Relaxed structures: LiSr3IrO6

In LiSr3IrO6, one Ir atom in 4 was replaced by Ni or Ru. All runs used one cell of 44 atoms, in which the atoms and the lattice relaxed.

LiSr3IrO6 (R-3c), spin-polarized, relaxed in r2SCAN:
{"group": "R-3c", "cell": {"a": 9.633, "c": 11.111}, "sites": [["Ir", "6b", 0, 0, 0], ["Li", "6a", 0, 0, 0.25], ["O", "36f", 0.0209, 0.1741, 0.3937], ["Sr", "18e", 0, 0.3592, 0.25]]}

Ni substituting for Ir in LiSr3IrO6 (R-3c), 1 in 4, spin-polarized, relaxed in r2SCAN:
{"group": "R-3", "cell": {"a": 9.589, "c": 22.196}, "sites": [["Ir", "3b", 0, 0, 0.5], ["Ir", "6c", 0, 0, 0.2498], ["Li", "6c", 0, 0, 0.1123], ["Li", "6c", 0, 0, 0.3747], ["Ni", "3a", 0, 0, 0], ["O", "18f", 0.0174, 0.8494, 0.0518], ["O", "18f", 0.0207, 0.8463, 0.5531], ["O", "18f", 0.0215, 0.1731, 0.3029], ["O", "18f", 0.0221, 0.1754, 0.8018], ["Sr", "18f", 0.0016, 0.6444, 0.1238], ["Sr", "18f", 0.0092, 0.6426, 0.6255]]}

Ni substituting for Ir in LiSr3IrO6 (R-3c), 1 in 4, spin-polarized, relaxed in PBEsol (doubtful):
{"group": "R-3", "cell": {"a": 9.518, "c": 22.08}, "sites": [["Ir", "3b", 0, 0, 0.5], ["Ir", "6c", 0, 0, 0.2499], ["Li", "6c", 0, 0, 0.1136], ["Li", "6c", 0, 0, 0.3745], ["Ni", "3a", 0, 0, 0], ["O", "18f", 0.0173, 0.8486, 0.052], ["O", "18f", 0.0213, 0.8459, 0.5531], ["O", "18f", 0.0215, 0.1743, 0.303], ["O", "18f", 0.0216, 0.1761, 0.8021], ["Sr", "18f", 0.0009, 0.6443, 0.1238], ["Sr", "18f", 0.0092, 0.6427, 0.6254]]}

Ru substituting for Ir in LiSr3IrO6 (R-3c), 1 in 4, spin-polarized, relaxed in r2SCAN:
{"group": "R-3", "cell": {"a": 9.633, "c": 22.223}, "sites": [["Ir", "3b", 0, 0, 0.5], ["Ir", "6c", 0, 0, 0.2501], ["Li", "6c", 0, 0, 0.1243], ["Li", "6c", 0, 0, 0.3752], ["O", "18f", 0.0205, 0.1737, 0.3033], ["O", "18f", 0.0209, 0.8467, 0.5531], ["O", "18f", 0.0209, 0.1741, 0.8032], ["O", "18f", 0.0214, 0.8474, 0.0525], ["Ru", "3a", 0, 0, 0], ["Sr", "18f", 0.0001, 0.3591, 0.8752], ["Sr", "18f", 0.0003, 0.6408, 0.625]]}

Ru substituting for Ir in LiSr3IrO6 (R-3c), 1 in 4, spin-polarized, relaxed in PBEsol:
{"group": "R-3", "cell": {"a": 9.562, "c": 22.115}, "sites": [["Ir", "3b", 0, 0, 0.5], ["Ir", "6c", 0, 0, 0.2501], ["Li", "6c", 0, 0, 0.124], ["Li", "6c", 0, 0, 0.3752], ["O", "18f", 0.0208, 0.8458, 0.5533], ["O", "18f", 0.021, 0.1747, 0.3033], ["O", "18f", 0.0212, 0.8464, 0.0527], ["O", "18f", 0.0213, 0.1751, 0.8032], ["Ru", "3a", 0, 0, 0], ["Sr", "18f", 0.0002, 0.6412, 0.1248], ["Sr", "18f", 0.0011, 0.6413, 0.625]]}
